Relaxed structures: Ti4AlN3

In Ti4AlN3, every Ti atom was replaced by Cr, Zr or Hf. Each began in the structure of Ti4AlN3, and the atoms and the lattice relaxed within its symmetry.

Cr4AlN3 (P63/mmc), held on the lattice of Ti4AlN3, spin-polarized, relaxed in PBEsol (VASP):
{"group": "P6_3/mmc", "cell": {"a": 2.965, "c": 23.263}, "sites": [["Al", "2c", "1/3", "2/3", 0.25], ["Cr", "4e", 0, 0, 0.1512], ["Cr", "4f", "1/3", "2/3", 0.052], ["N", "2a", 0, 0, 0], ["N", "4f", "1/3", "2/3", 0.6074]]}
